Relaxed structures: Mg2PtGaO6

In Mg2PtGaO6, every Pt atom was replaced by Ni or Pd. Each began in the structure of Mg2PtGaO6, and the atoms and the lattice relaxed within its symmetry.

Mg2PtGaO6 (R3), relaxed in PBEsol (Quantum ESPRESSO):
{"group": "R3", "cell": {"a": 5.117, "c": 13.537}, "sites": [["Ga", "3a", 0, 0, 0.7919], ["Mg", "3a", 0, 0, 0.0007], ["Mg", "3a", 0, 0, 0.5075], ["O", "9b", 0.0164, 0.7034, 0.394], ["O", "9b", 0.0166, 0.3757, 0.5596], ["Pt", "3a", 0, 0, 0.3021]]}

Mg2PtGaO6 (R3), relaxed in SG4 (VASP):
{"group": "R3", "cell": {"a": 5.112, "c": 13.543}, "sites": [["Ga", "3a", 0, 0, 0.2082], ["Mg", "3a", 0, 0, 0.4929], ["Mg", "3a", 0, 0, 0.9997], ["O", "9b", 0.0361, 0.6824, 0.2725], ["O", "9b", 0.042, 0.3503, 0.7736], ["Pt", "3a", 0, 0, 0.6978]]}

Mg2NiGaO6 (R3), spin-polarized, relaxed in PBEsol (Quantum ESPRESSO):
{"group": "R3", "cell": {"a": 5.03, "c": 13.097}, "sites": [["Ga", "3a", 0, 0, 0.7895], ["Mg", "3a", 0, 0, 0.0031], ["Mg", "3a", 0, 0, 0.5086], ["Ni", "3a", 0, 0, 0.3015], ["O", "9b", 0.0027, 0.3794, 0.5613], ["O", "9b", 0.0194, 0.7155, 0.3921]]}

Mg2PdGaO6 (R3), relaxed in PBEsol (Quantum ESPRESSO) (doubtful: two programs disagree under PBEsol):
{"group": "R3", "cell": {"a": 5.111, "c": 13.503}, "sites": [["Ga", "3a", 0, 0, 0.7915], ["Mg", "3a", 0, 0, 0.0008], ["Mg", "3a", 0, 0, 0.5064], ["O", "9b", 0.0152, 0.7022, 0.3946], ["O", "9b", 0.018, 0.3769, 0.5594], ["Pd", "3a", 0, 0, 0.3019]]}

Mg2PdGaO6 (R3), relaxed in SG4 (VASP):
{"group": "R3", "cell": {"a": 5.1, "c": 13.484}, "sites": [["Ga", "3a", 0, 0, 0.7913], ["Mg", "3a", 0, 0, 0.0006], ["Mg", "3a", 0, 0, 0.5064], ["O", "9b", 0.0152, 0.7029, 0.3944], ["O", "9b", 0.0168, 0.3766, 0.5597], ["Pd", "3a", 0, 0, 0.3021]]}

Mg2NiGaO6 (R3), held on the lattice of Mg2PtGaO6, spin-polarized, relaxed in r2SCAN (VASP):
{"group": "R3", "cell": {"a": 5.106, "c": 13.58}, "sites": [["Ga", "3a", 0, 0, 0.212], ["Mg", "3a", 0, 0, 0.4951], ["Mg", "3a", 0, 0, 0.9992], ["Ni", "3a", 0, 0, 0.6978], ["O", "9b", 0.0448, 0.3365, 0.7705], ["O", "9b", 0.0475, 0.6853, 0.2738]]}

Mg2NiGaO6 (R3), held on the lattice of Mg2PtGaO6, spin-polarized, relaxed in PBEsol (Quantum ESPRESSO):
{"group": "R3", "cell": {"a": 5.117, "c": 13.537}, "sites": [["Ga", "3a", 0, 0, 0.7878], ["Mg", "3a", 0, 0, 0.0015], ["Mg", "3a", 0, 0, 0.5067], ["Ni", "3a", 0, 0, 0.302], ["O", "9b", 0.0022, 0.3805, 0.5625], ["O", "9b", 0.0201, 0.7164, 0.3924]]}
